Relaxed structures: Co2B

The amount of Si in Co2B was varied, by putting it in place of one Co atom in cells of 24 and 6 atoms. In each cell the atoms and the lattice relaxed.

Si substituting for Co in Co2B (I4/mcm), 6.25% Si, spin-polarized, relaxed in PBEsol:
{"group": "Imm2", "cell": {"a": 7.03, "b": 8.288, "c": 6.916}, "sites": [["B", "8e", 0.2377, 0.3609, 0.2524], ["B", "8e", 0.2499, 0.1255, 0.251], ["Co", "2a", 0, 0, 0.3408], ["Co", "2b", 0, 0.5, 0.3328], ["Co", "2b", 0, 0.5, 0.672], ["Co", "4c", 0.1667, 0.5, 0.0059], ["Co", "4c", 0.1684, 0, 0.9945], ["Co", "4d", 0, 0.2375, 0.8273], ["Co", "4d", 0, 0.2463, 0.1608], ["Co", "8e", 0.1649, 0.2489, 0.5011], ["Si", "2a", 0, 0, 0.6598]]}

Si substituting for Co in Co2B (I4/mcm), 25% Si, spin-polarized, relaxed in PBEsol:
6
Lattice="-2.7124 2.7124 1.9555 2.7124 -2.7124 1.9555 2.3926 2.3926 -1.9555" pbc="T T T"
Co 1.702 0.716 0
Si 0.572 3.284 0
B 0.038 0.038 0.978
Co 1.72 -0.992 1.955
Co 0.716 1.702 1.955
B 0.038 0.038 2.933

Si substituting for Co in Co2B (I4/mcm), 25% Si, spin-polarized, relaxed in HSE06 (doubtful):
6
Lattice="-2.5742 2.5742 2.0062 2.5742 -2.5742 2.0062 2.5025 2.5025 -2.0062" pbc="T T T"
Co 1.717 0.83 0
Si 0.711 3.286 0
B 0.04 0.04 1.003
Co 1.666 -0.908 2.006
Co 0.83 1.717 2.006
B 0.04 0.04 3.009
